Nb3W4Mo (I4/mmm)

Nb3W4Mo was derived from Nb3W4Mo (P4/mmm) by rearranging the Nb and Mo atoms into a pattern of space group I4/mmm.

r2SCAN: meta-GGA DFT (VASP), gave the structure
PBEsol: plane-wave DFT (Quantum ESPRESSO), relaxed for itself
PET-OMat-S: machine-learned potential, relaxed for itself

Computing times, on virtual CPUs of a shared Intel Xeon server
Method | k-points | One run
r2SCAN (VASP) | 7×7×7 | not given
PBEsol (Quantum ESPRESSO) | 7×7×7 | 5 min on 16 CPUs
SCAN+rVV10 (VASP) | 7×7×7 | not given
PET-OMat-S | n/a | under 1 s on 1 CPU
One run is the wall time to compute the 16-atom cell from scratch, at fixed geometry with those k-points, plus any analysis of its bands, orbitals and charges, which differs between methods.

The density of states is a broadened average over interpolated bands, and can be 20% or more from the value at the Fermi level itself. The k-mesh alone can make changes of about 3% in the density of states, so its trend here is hardly resolved.

The crystal is tetragonal (I4/mmm). Its primitive cell in fractional coordinates:
a, b, c = 4.536, 4.536, 13.262 Å; α, β, γ = 99.85°, 99.85°, 90°
Nb 0.9994 0.9994 0.9988
Nb 0.4996 0.4996 0.9993
Nb 0.1256 0.1256 0.2512
Nb 0.6254 0.6254 0.2507
Nb 0.3746 0.3746 0.7491
Nb 0.7504 0.7504 0.5009
Mo 0.8744 0.8744 0.7487
Mo 0.2506 0.2506 0.5013
W 0.0625 0.5625 0.125
W 0.5625 0.0625 0.125
W 0.4358 0.9358 0.8717
W 0.9358 0.4358 0.8717
W 0.1892 0.6892 0.3783
W 0.6892 0.1892 0.3783
W 0.3125 0.8125 0.625
W 0.8125 0.3125 0.625

At 0 K, PET-OMat-S finds no imaginary vibration in a supercell of 64 atoms.

Property | Method and value
Formation energy (eV/atom) | r2SCAN gives −0.054, PBEsol gives −0.061, PET-OMat-S gives −0.029
Volume per atom (Å³) | r2SCAN gives 16.55, PBEsol gives 16.18, PET-OMat-S gives 16.81
Bulk modulus (GPa) | PET-OMat-S gives 240
Density of states within 0.4 eV of E_F (states/eV per atom) | r2SCAN gives 0.52, PBEsol gives 0.52

It has no band gap in r2SCAN, and the states at the Fermi level are mainly W d and Nb d.